Relaxed structures: La2NiCuO6

Films of La2NiCuO6 with (11-20) faces were cut to different thicknesses. Each has the bulk's composition, and bare surfaces. The in-plane lattice was held at the bulk's, and all atoms relaxed.

La2NiCuO6 (R-3), relaxed in PBEsol:
{"group": "R-3", "cell": {"a": 5.441, "c": 12.996}, "sites": [["Cu", "3a", 0, 0, 0], ["La", "6c", 0, 0, 0.2502], ["Ni", "3b", 0, 0, 0.5], ["O", "18f", 0.0071, 0.5536, 0.2487]]}

The (11-20) surface of La2NiCuO6 (R-3), 5.4 Å film, spin-polarized, relaxed in r2SCAN:
20
Lattice="5.3928 0.019 0 -0.1603 7.6719 0 0 0 18.2267" pbc="T T F"
O 4.159 3.745 6.7
O 0.906 0.044 6.808
O 2.489 5.748 7.311
La 5.121 5.733 7.556
Cu 2.619 3.857 7.682
La 5.241 1.917 7.772
Ni 2.265 7.577 7.818
O 2.616 1.924 7.991
O 1.038 3.977 8.631
O 3.907 7.493 8.662
O 3.942 4.043 9.564
O 1.418 7.54 9.596
O 0.001 1.922 10.236
Ni 0.191 3.94 10.409
La 2.768 1.947 10.455
Cu 5.229 7.679 10.545
La 2.728 5.803 10.67
O -0.033 5.769 10.916
O 1.711 3.802 11.418
O 3.85 0.119 11.527

The (11-20) surface of La2NiCuO6 (R-3), 5.4 Å film, spin-polarized, relaxed in PBEsol:
20
Lattice="5.351 0.0012 0 -0.1841 7.6295 0 0 0 18.2267" pbc="T T F"
O 4.186 3.745 6.731
O 0.917 0.065 6.804
O 2.488 5.756 7.333
La 5.092 5.718 7.59
Cu 2.62 3.858 7.708
La 5.212 1.93 7.786
Ni 2.228 7.564 7.829
O 2.563 1.889 8
O 1.041 4.003 8.67
O 3.87 7.496 8.652
O 3.88 3.95 9.574
O 1.358 7.442 9.557
O 0.02 1.926 10.226
La 2.722 1.887 10.441
Ni 0.171 3.88 10.398
Cu 5.13 7.588 10.518
La 2.659 5.728 10.636
O -0.089 5.688 10.894
O 1.667 3.751 11.423
O 3.749 0.071 11.496

The (11-20) surface of La2NiCuO6 (R-3), 8.2 Å film, relaxed in r2SCAN:
30
Lattice="5.3928 0.019 0 -0.1603 7.6719 0 0 0 20.9478" pbc="T T F"
O 4.125 3.84 6.736
O 0.897 0.026 6.801
Cu 2.552 3.863 7.71
O 2.522 5.798 7.74
La 5.094 5.782 7.744
Ni 2.405 0.019 7.8
La 5.195 1.981 7.777
O 2.506 1.928 7.875
O 4.058 0.032 8.741
O 0.946 3.936 8.799
O 1.374 7.618 9.383
O 3.773 3.855 9.472
O 0 1.942 10.394
Cu 0 0 10.474
La 2.655 1.947 10.483
Ni -0.08 3.836 10.474
La 2.577 5.744 10.465
O 5.233 5.749 10.554
O 1.46 3.835 11.475
O 3.859 0.073 11.565
O 4.287 3.755 12.148
O 1.174 7.659 12.207
O 2.727 5.763 13.073
Ni 2.828 7.672 13.148
La 0.139 1.909 13.204
O 2.711 1.892 13.208
Cu 2.68 3.828 13.238
La 0.038 5.71 13.17
O 4.335 7.665 14.147
O 1.107 3.851 14.211

The (11-20) surface of La2NiCuO6 (R-3), 8.2 Å film, relaxed in PBEsol:
30
Lattice="5.351 0.0012 0 -0.1841 7.6295 0 0 0 20.9478" pbc="T T F"
O 4.115 3.803 6.75
O 0.894 0.044 6.814
Cu 2.533 3.842 7.721
O 2.527 5.776 7.705
Ni 2.389 0.014 7.818
La 5.157 1.973 7.805
La 5.039 5.741 7.753
O 2.491 1.911 7.93
O 4.048 0.021 8.761
O 0.937 3.957 8.804
O 1.351 7.544 9.404
O 3.726 3.829 9.464
O 0.016 1.932 10.356
Cu 0 0 10.474
La 2.627 1.932 10.485
Ni -0.092 3.815 10.474
La 2.54 5.699 10.462
O 5.151 5.699 10.592
O 3.816 0.087 11.544
O 1.441 3.802 11.483
O 4.23 3.674 12.144
O 1.119 7.609 12.187
O 2.676 5.72 13.017
La 0.01 5.658 13.143
Ni 2.778 7.616 13.13
La 0.128 1.889 13.194
O 2.64 1.854 13.243
Cu 2.634 3.789 13.227
O 4.273 7.586 14.133
O 1.052 3.828 14.198

The (11-20) surface of La2NiCuO6 (R-3), 10.9 Å film, relaxed in r2SCAN:
40
Lattice="5.3928 0.019 0 -0.1603 7.6719 0 0 0 23.6689" pbc="T T F"
O 4.199 3.844 6.748
O 0.968 0.016 6.802
Cu 2.621 3.854 7.704
Ni 2.468 0.011 7.808
La 5.255 1.965 7.795
O 2.568 5.792 7.794
La 5.171 5.765 7.788
O 2.611 1.912 7.875
O 1.051 3.884 8.811
O 3.956 7.684 8.802
O 1.358 7.64 9.356
O 3.833 3.87 9.457
O -0.041 1.95 10.403
Cu 5.354 0.02 10.487
La 2.651 1.943 10.463
Ni -0.061 3.836 10.501
La 2.572 5.744 10.459
O 5.267 5.745 10.519
O 3.733 0.055 11.645
O 1.5 3.809 11.566
O 4.276 3.809 12.024
O 1.116 0.037 12.103
Ni 2.677 0.009 13.168
La -0.035 1.903 13.206
Cu 2.655 3.844 13.182
La -0.116 5.773 13.21
O 2.582 5.792 13.15
O 2.657 1.896 13.266
O 4.016 7.667 14.212
O 1.098 3.877 14.313
O 3.893 3.852 14.867
O 1.405 7.633 14.857
O 0.005 1.933 15.794
La 2.755 1.9 15.874
Ni 0.148 3.834 15.861
O -0.112 5.726 15.874
La 2.678 5.771 15.881
Cu 5.228 7.683 15.965
O 3.81 0.021 16.921
O 1.648 3.83 16.867

The (11-20) surface of La2NiCuO6 (R-3), 10.9 Å film, relaxed in PBEsol:
40
Lattice="5.351 0.0012 0 -0.1841 7.6295 0 0 0 23.6689" pbc="T T F"
O 0.972 0.018 6.824
O 4.199 3.806 6.768
Cu 2.609 3.825 7.718
La 5.22 1.949 7.822
La 5.124 5.713 7.824
O 2.579 5.759 7.81
Ni 2.273 7.628 7.831
O 2.614 1.888 7.921
O 1.048 3.876 8.827
O 3.921 7.626 8.826
O 1.33 7.573 9.383
O 3.803 3.845 9.457
O -0.044 1.939 10.378
Cu 5.311 0.005 10.497
La 2.634 1.92 10.461
Ni -0.059 3.814 10.515
La 2.544 5.696 10.46
O 5.21 5.697 10.545
O 3.698 0.055 11.635
O 1.504 3.762 11.561
O 4.237 3.762 12.034
O 1.079 0.053 12.107
O 2.541 5.749 13.124
Ni 2.643 0.001 13.154
La 5.301 1.897 13.208
Cu 2.624 3.812 13.172
La 5.207 5.75 13.208
O 2.628 1.877 13.291
O 3.948 7.602 14.212
O 1.07 3.872 14.286
O 3.829 3.82 14.843
O 1.352 7.569 14.842
O -0.031 1.927 15.748
La 2.714 1.867 15.847
Ni 0.126 3.817 15.838
La 2.627 5.733 15.845
O 5.172 5.687 15.859
Cu 5.141 7.622 15.951
O 1.611 3.797 16.845
O 3.735 0.011 16.901
